Relaxed structures: TiSnSe4

Sheets with different numbers of (100) layers were taken from layered TiSnSe4, stacked as in the bulk. Indices refer to the conventional cell of the ordered crystal (C2/m). On the hexagonal axes of the simpler crystal in which Ti and Sn aren't told apart, (100) is of the type {0001}. Each sheet stands free in vacuum, and its atoms and in-plane lattice relaxed.

TiSnSe4 (C2/m), relaxed in rVV10:
{"group": "C2/m", "cell": {"a": 24.666, "b": 3.74, "c": 6.753, "beta": 105.62}, "sites": [["Se", "4i", 0.0581, 0.5, 0.2529], ["Se", "4i", 0.0618, 0, 0.71], ["Se", "4i", 0.1898, 0, 0.5356], ["Se", "4i", 0.1904, 0.5, 0.0004], ["Sn", "4i", 0.1232, 0, 0.1228], ["Ti", "4i", 0.1269, 0.5, 0.6239]]}

A sheet of TiSnSe4 (C2/m), 1 layer, relaxed in rVV10:
6
Lattice="3.6754 0.0002 0 -0.0003 6.6876 0 0 0 16.1381" pbc="T T F"
Se 0.001 2.342 6.538
Se 1.838 5.39 6.484
Sn 0.001 0.014 8.057
Ti 1.838 3.349 8.121
Se 0.001 4.375 9.648
Se 1.838 1.27 9.68

A sheet of TiSnSe4 (C2/m), 2 layers, relaxed in rVV10:
12
Lattice="3.6819 0.0001 0 -0.0004 6.7051 0 0 0 22.1216" pbc="T T F"
Se 1.842 5.354 6.39
Se 0.001 2.401 6.464
Sn 0.002 0.056 7.862
Ti 1.843 3.372 8.143
Se 1.842 1.228 9.565
Se 0 4.419 9.579
Se 1.844 5.624 12.543
Se 0.002 2.11 12.557
Ti 0.001 6.671 13.978
Sn 1.843 3.282 14.259
Se 1.844 0.937 15.658
Se 0.002 4.689 15.731

A sheet of TiSnSe4 (C2/m), 4 layers, relaxed in rVV10:
24
Lattice="3.7077 0.0001 0 -0.0004 6.7374 0 0 0 34.009" pbc="T T F"
Se 1.855 5.384 6.39
Se 0.002 2.401 6.47
Sn 0.001 0.038 7.873
Ti 1.854 3.384 8.112
Se 1.855 1.242 9.551
Se 0.002 4.429 9.561
Se 0.003 2.08 12.455
Se 1.857 5.68 12.472
Ti 0.002 6.705 13.955
Sn 1.856 3.338 14.076
Se 1.857 0.977 15.532
Se 0.003 4.668 15.614
Se 0.005 2.039 18.395
Se 1.858 5.731 18.477
Sn 1.858 3.37 19.933
Ti 0.005 0.003 20.054
Se 1.858 1.028 21.537
Se 0.005 4.627 21.554
Se 0.005 2.279 24.448
Se 1.86 5.466 24.458
Ti 1.861 3.324 25.897
Sn 0.006 6.67 26.136
Se 0.005 4.307 27.539
Se 1.86 1.324 27.619
